Relaxed structures: NbW2

Films of NbW2 were cut with (0001) or (10-10) faces. Each has the bulk's composition, and bare surfaces. Indices refer to the conventional cell of the ordered crystal (P-3m1). On the cubic axes of the simpler crystal in which Nb and W aren't told apart, (0001) is of the type {111} and (10-10) is of the type {211}. The in-plane lattice was held at the bulk's, and all atoms relaxed.

NbW2 (P-3m1), relaxed in r2SCAN+SOC:
{"group": "P-3m1", "cell": {"a": 4.529, "c": 5.563}, "sites": [["Nb", "2d", "1/3", "2/3", 0.0845], ["W", "2c", 0, 0, 0.2536], ["W", "2d", "1/3", "2/3", 0.5818]]}

The (0001) surface of NbW2 (P-3m1), 11.0 Å film, relaxed in r2SCAN:
12
Lattice="4.5285 0 0 -2.2642 3.9218 0 0 0 23.1212" pbc="T T F"
Nb 0 2.615 6.641
W 0 0 7.53
W 2.264 1.307 8.251
W 0 2.615 9.239
W 0 0 10.131
Nb 2.264 1.307 11.089
Nb 0 2.615 12.032
W 0 0 12.99
W 2.264 1.307 13.882
W 0 2.615 14.87
W 0 0 15.591
Nb 2.264 1.307 16.481

The (0001) surface of NbW2 (P-3m1), 11.0 Å film, relaxed in PBEsol:
12
Lattice="4.5033 0 0 -2.2516 3.8999 0 0 0 23.1212" pbc="T T F"
Nb 0 2.6 6.67
W 0 0 7.549
W 2.252 1.3 8.269
W 0 2.6 9.257
W 0 0 10.143
Nb 2.252 1.3 11.093
Nb 0 2.6 12.028
W 0 0 12.978
W 2.252 1.3 13.864
W 0 2.6 14.852
W 0 0 15.572
Nb 2.252 1.3 16.451

The (0001) surface of NbW2 (P-3m1), 11.0 Å film, relaxed in r2SCAN+SOC:
12
Lattice="4.5285 0 0 -2.2643 3.9218 0 0 0 23.1212" pbc="T T F"
Nb 0 2.615 6.637
W 0 0 7.528
W 2.264 1.307 8.254
W 0 2.615 9.235
W 0 0 10.131
Nb 2.264 1.307 11.091
Nb 0 2.615 12.03
W 0 0 12.99
W 2.264 1.307 13.886
W 0 2.615 14.867
W 0 0 15.593
Nb 2.264 1.307 16.485

The (10-10) surface of NbW2 (P-3m1), 7.8 Å film, relaxed in r2SCAN:
12
Lattice="4.5285 0 0 0 5.5607 0 0 0 19.4998" pbc="T T F"
Nb 0 0.37 6.528
W 0 3.127 6.702
W 2.264 1.404 7.774
W 2.264 4.166 7.77
W 0 2.324 9.088
Nb 0 5.102 9.086
Nb 2.264 0.458 10.414
W 2.264 3.237 10.412
W 0 1.394 11.73
W 0 4.157 11.725
W 2.264 2.434 12.798
Nb 2.264 5.19 12.971

The (10-10) surface of NbW2 (P-3m1), 7.8 Å film, relaxed in PBEsol:
12
Lattice="4.5033 0 0 0 5.525 0 0 0 19.4998" pbc="T T F"
Nb 0 0.368 6.558
W 0 3.114 6.712
W 2.252 1.39 7.787
W 2.252 4.142 7.781
W 0 2.308 9.096
Nb 0 5.07 9.094
Nb 2.252 0.455 10.406
W 2.252 3.217 10.404
W 0 1.383 11.718
W 0 4.135 11.713
W 2.252 2.411 12.787
Nb 2.252 5.157 12.942

The (10-10) surface of NbW2 (P-3m1), 7.8 Å film, relaxed in r2SCAN+SOC:
12
Lattice="4.5285 0 0 0 5.5631 0 0 0 19.4998" pbc="T T F"
Nb 0 0.366 6.526
W 0 3.123 6.7
W 2.264 1.408 7.776
W 2.264 4.168 7.77
W 0 2.324 9.091
Nb 0 5.104 9.084
Nb 2.264 0.459 10.416
W 2.264 3.239 10.409
W 0 1.395 11.73
W 0 4.155 11.724
W 2.264 2.44 12.799
Nb 2.264 5.198 12.974
